Relaxed structures: Ba2FeNbO6

The amount of Cl in Ba2FeNbO6 was varied, by putting it in place of one O atom (next to 1 Fe and 1 Nb) in cells of 40, 20 and 10 atoms. In each cell the atoms and the lattice relaxed.

Cl substituting for O (next to 1 Fe and 1 Nb) in Ba2FeNbO6 (P4/mmm), 4.17% Cl, spin-polarized, not the ground state, relaxed in r2SCAN (VASP):
{"group": "P4mm", "cell": {"a": 8.038, "c": 8.72}, "sites": [["Ba", "4d", 0.2542, 0.2542, 0.2295], ["Ba", "4d", 0.2622, 0.2622, 0.7846], ["Cl", "1a", 0, 0, 0.747], ["Fe", "1a", 0, 0, 0.0212], ["Fe", "1b", 0.5, 0.5, 0.0229], ["Fe", "2c", 0, 0.5, 0.0226], ["Nb", "1a", 0, 0, 0.4619], ["Nb", "1b", 0.5, 0.5, 0.4957], ["Nb", "2c", 0, 0.5, 0.4962], ["O", "1a", 0, 0, 0.2505], ["O", "1b", 0.5, 0.5, 0.2643], ["O", "1b", 0.5, 0.5, 0.7191], ["O", "2c", 0, 0.5, 0.2641], ["O", "2c", 0, 0.5, 0.7155], ["O", "4e", 0, 0.2462, 0.4843], ["O", "4e", 0, 0.2536, 0.008], ["O", "4f", 0.2503, 0.5, 0.4927], ["O", "4f", 0.2523, 0.5, 0.006]]}

Cl substituting for O (next to 1 Fe and 1 Nb) in Ba2FeNbO6 (P4/mmm), 4.17% Cl, spin-polarized, not the ground state, relaxed in PBEsol (VASP):
{"group": "P4mm", "cell": {"a": 7.949, "c": 8.613}, "sites": [["Ba", "4d", 0.2549, 0.2549, 0.2268], ["Ba", "4d", 0.2621, 0.2621, 0.7801], ["Cl", "1a", 0, 0, 0.7517], ["Fe", "1a", 0, 0, 0.0202], ["Fe", "1b", 0.5, 0.5, 0.0121], ["Fe", "2c", 0, 0.5, 0.0111], ["Nb", "1a", 0, 0, 0.4628], ["Nb", "1b", 0.5, 0.5, 0.4969], ["Nb", "2c", 0, 0.5, 0.4975], ["O", "1a", 0, 0, 0.248], ["O", "1b", 0.5, 0.5, 0.2658], ["O", "1b", 0.5, 0.5, 0.7281], ["O", "2c", 0, 0.5, 0.2683], ["O", "2c", 0, 0.5, 0.7225], ["O", "4e", 0, 0.2462, 0.4881], ["O", "4e", 0, 0.2596, 0.007], ["O", "4f", 0.2491, 0.5, 0.0043], ["O", "4f", 0.2508, 0.5, 0.4976]]}

Cl substituting for O (next to 1 Fe and 1 Nb) in Ba2FeNbO6 (P4/mmm), 8.33% Cl, spin-polarized, not the ground state, relaxed in r2SCAN (VASP):
20
Lattice="0 0 5.6958 0 -5.6958 0 9.1524 0 0" pbc="T T T"
O 0.12 -4.26 1.39
O 4.332 -4.29 1.42
O 0.12 -1.435 1.39
O 4.332 -1.405 1.42
Ba 2.127 -2.848 2.825
Ba 7.46 -2.848 2.825
Fe 0.258 0 2.825
O 2.302 0 2.825
Nb 4.165 0 2.825
Cl 6.725 0 2.825
O 4.332 -4.29 4.23
O 4.332 -1.405 4.23
O 0.12 -4.26 4.26
O 0.12 -1.435 4.26
Fe 0.373 -2.848 5.673
O 2.396 -2.848 5.673
Nb 4.492 -2.848 5.673
O 6.373 -2.848 5.673
Ba 2.127 0 5.673
Ba 7.46 0 5.673

Cl substituting for O (next to 1 Fe and 1 Nb) in Ba2FeNbO6 (P4/mmm), 8.33% Cl, spin-polarized, not the ground state, relaxed in PBEsol (VASP):
20
Lattice="0 0 5.6314 0 -5.6314 0 9.1166 0 0" pbc="T T T"
O 0.127 -4.221 1.382
O 4.313 -4.24 1.402
O 0.127 -1.411 1.382
O 4.313 -1.391 1.402
Ba 2.114 -2.816 2.793
Ba 7.449 -2.816 2.793
Fe 0.24 0 2.793
O 2.277 0 2.793
Nb 4.141 0 2.793
Cl 6.687 0 2.793
O 0.127 -4.221 4.204
O 4.313 -4.24 4.184
O 0.127 -1.411 4.204
O 4.313 -1.391 4.184
Fe 0.352 -2.816 5.609
O 2.394 -2.816 5.609
Nb 4.475 -2.816 5.609
O 6.366 -2.816 5.609
Ba 2.114 0 5.609
Ba 7.449 0 5.609
